Relaxed structures: Cu3Ge

Shear strain was applied to Cu3Ge between [001] and [110]. The strain is the decrease of the right angle between them, in hundredths of a radian. Only the atoms relaxed in the strained cells.

Cu3Ge (Pm-3m), relaxed in r2SCAN (VASP):
{"group": "Pm-3m", "cell": {"a": 3.674}, "sites": [["Cu", "3c", 0, 0.5, 0.5], ["Ge", "1a", 0, 0, 0]]}

Cu3Ge (Pm-3m), relaxed in PBEsol (Quantum ESPRESSO):
{"group": "Pm-3m", "cell": {"a": 3.653}, "sites": [["Cu", "3c", 0, 0.5, 0.5], ["Ge", "1a", 0, 0, 0]]}

Cu3Ge (Pm-3m), relaxed in PBEsol+D3(BJ) (VASP):
{"group": "Pm-3m", "cell": {"a": 3.61}, "sites": [["Cu", "3c", 0, 0.5, 0.5], ["Ge", "1a", 0, 0, 0]]}

Cu3Ge (Pm-3m), relaxed in MS1 (VASP):
{"group": "Pm-3m", "cell": {"a": 3.656}, "sites": [["Cu", "3c", 0, 0.5, 0.5], ["Ge", "1a", 0, 0, 0]]}

Cu3Ge (Pm-3m), +0.75% shear strain between [001] and [110], relaxed in r2SCAN (VASP):
{"group": "C2/m", "cell": {"a": 5.196, "b": 5.196, "c": 3.674, "beta": 90.43}, "sites": [["Cu", "2b", 0, 0.5, 0], ["Cu", "4f", 0.25, 0.25, 0.5], ["Ge", "2a", 0, 0, 0]]}

Cu3Ge (Pm-3m), +0.75% shear strain between [001] and [110], relaxed in PBEsol (Quantum ESPRESSO):
{"group": "C2/m", "cell": {"a": 5.166, "b": 5.166, "c": 3.653, "beta": 90.43}, "sites": [["Cu", "2b", 0, 0.5, 0], ["Cu", "4f", 0.25, 0.25, 0.5], ["Ge", "2a", 0, 0, 0]]}

Cu3Ge (Pm-3m), +0.75% shear strain between [001] and [110], relaxed in PBEsol+D3(BJ) (VASP):
{"group": "C2/m", "cell": {"a": 5.105, "b": 5.105, "c": 3.61, "beta": 90.43}, "sites": [["Cu", "2b", 0, 0.5, 0], ["Cu", "4f", 0.25, 0.25, 0.5], ["Ge", "2a", 0, 0, 0]]}

Cu3Ge (Pm-3m), +0.75% shear strain between [001] and [110], relaxed in MS1 (VASP):
{"group": "C2/m", "cell": {"a": 5.171, "b": 5.171, "c": 3.656, "beta": 90.43}, "sites": [["Cu", "2b", 0, 0.5, 0], ["Cu", "4f", 0.25, 0.25, 0.5], ["Ge", "2a", 0, 0, 0]]}

Cu3Ge (Pm-3m), +1.5% shear strain between [001] and [110], relaxed in r2SCAN (VASP):
{"group": "C2/m", "cell": {"a": 5.196, "b": 5.196, "c": 3.674, "beta": 90.86}, "sites": [["Cu", "2b", 0, 0.5, 0], ["Cu", "4f", 0.25, 0.25, 0.5], ["Ge", "2a", 0, 0, 0]]}

Cu3Ge (Pm-3m), +1.5% shear strain between [001] and [110], relaxed in PBEsol (Quantum ESPRESSO):
{"group": "C2/m", "cell": {"a": 5.166, "b": 5.166, "c": 3.653, "beta": 90.86}, "sites": [["Cu", "2b", 0, 0.5, 0], ["Cu", "4f", 0.25, 0.25, 0.5], ["Ge", "2a", 0, 0, 0]]}

Cu3Ge (Pm-3m), +1.5% shear strain between [001] and [110], relaxed in PBEsol+D3(BJ) (VASP):
{"group": "C2/m", "cell": {"a": 5.105, "b": 5.105, "c": 3.61, "beta": 90.86}, "sites": [["Cu", "2b", 0, 0.5, 0], ["Cu", "4f", 0.25, 0.25, 0.5], ["Ge", "2a", 0, 0, 0]]}

Cu3Ge (Pm-3m), +1.5% shear strain between [001] and [110], relaxed in MS1 (VASP):
{"group": "C2/m", "cell": {"a": 5.171, "b": 5.171, "c": 3.656, "beta": 90.86}, "sites": [["Cu", "2b", 0, 0.5, 0], ["Cu", "4f", 0.25, 0.25, 0.5], ["Ge", "2a", 0, 0, 0]]}

Cu3Ge (Pm-3m), +2.25% shear strain between [001] and [110], relaxed in r2SCAN (VASP):
{"group": "C2/m", "cell": {"a": 5.196, "b": 5.196, "c": 3.674, "beta": 91.29}, "sites": [["Cu", "2b", 0, 0.5, 0], ["Cu", "4f", 0.25, 0.25, 0.5], ["Ge", "2a", 0, 0, 0]]}

Cu3Ge (Pm-3m), +2.25% shear strain between [001] and [110], relaxed in PBEsol (Quantum ESPRESSO):
{"group": "C2/m", "cell": {"a": 5.166, "b": 5.166, "c": 3.653, "beta": 91.29}, "sites": [["Cu", "2b", 0, 0.5, 0], ["Cu", "4f", 0.25, 0.25, 0.5], ["Ge", "2a", 0, 0, 0]]}

Cu3Ge (Pm-3m), +2.25% shear strain between [001] and [110], relaxed in PBEsol+D3(BJ) (VASP):
{"group": "C2/m", "cell": {"a": 5.106, "b": 5.105, "c": 3.61, "beta": 91.29}, "sites": [["Cu", "2b", 0, 0.5, 0], ["Cu", "4f", 0.25, 0.25, 0.5], ["Ge", "2a", 0, 0, 0]]}

Cu3Ge (Pm-3m), +2.25% shear strain between [001] and [110], relaxed in MS1 (VASP):
{"group": "C2/m", "cell": {"a": 5.171, "b": 5.171, "c": 3.656, "beta": 91.29}, "sites": [["Cu", "2b", 0, 0.5, 0], ["Cu", "4f", 0.25, 0.25, 0.5], ["Ge", "2a", 0, 0, 0]]}
